Trigonal LuLaO2 from first principles

The starting structure is a calculated one from the Alexandria database (agm001929521).

The geometry is from r2SCAN (our DFT code, 500 eV cutoff) under symmetry constraints. Values from PBEsol (our DFT code) and the machine-learned potential SevenNet-l3i5 follow a separate relaxation.

Computing times, on virtual CPUs of a shared AMD EPYC server
Method | k-points | One run
r2SCAN (our DFT code) | 13×13×13 | 43 s on 1 CPU
r2SCAN (VASP) | 13×13×13 | not given
PBEsol (our DFT code) | 13×13×13 | 40 s on 1 CPU
r2SCAN+D4 (our DFT code) | 13×13×13 | 72 s on 1 CPU
HSE06 (our DFT code) | 12×12×12 | 35 s on 8 CPUs
SevenNet-l3i5 | n/a | under 1 s on 1 CPU
One run is the wall time to compute the 4-atom cell from scratch, at fixed geometry with those k-points, plus any analysis of its bands, orbitals and charges, which differs between methods.

The Fermi velocity is from interpolated bands, which at times puts it 10 to 20% too low. The density of states is a broadened average over interpolated bands, and can be 20% or more from the value at the Fermi level itself.

The crystal is trigonal (R-3m). Its primitive cell in extended XYZ format, in Å:
4
Lattice="-3.3959 0 0 1.698 -2.941 0 1.698 0.9803 6.0258" pbc="T T T"
O 0 0 4.141
O 0 -1.961 1.885
La 0 0 0
Lu 1.698 -0.98 3.013

At 0 K, PBEsol finds no imaginary vibration at the zone centre.

Formation energy (eV/atom): r2SCAN gives −3.128, PBEsol gives −2.970, SevenNet-l3i5 gives −2.934
Volume per atom (Å³): r2SCAN gives 15.05, PBEsol gives 14.52, SevenNet-l3i5 gives 15.31
Bulk modulus (GPa): PBEsol gives 138, SevenNet-l3i5 gives 111
Density of states at E_F (states/eV per atom): r2SCAN gives 0.18, PBEsol gives 0.26
Shear modulus (GPa): PBEsol gives 98, SevenNet-l3i5 gives 47
Debye temperature from elasticity (K): PBEsol gives 425, SevenNet-l3i5 gives 300
Highest phonon at Γ (cm⁻¹): PBEsol gives 437, SevenNet-l3i5 gives 498
Mean Fermi velocity (10⁵ m/s): r2SCAN gives 4.7, PBEsol gives 4.7

It has no band gap in r2SCAN. It has none in HSE06 either. With 18×18×18 k-points in place of 13×13×13, r2SCAN gives a mean Fermi velocity of 5.6 × 10⁵ m/s.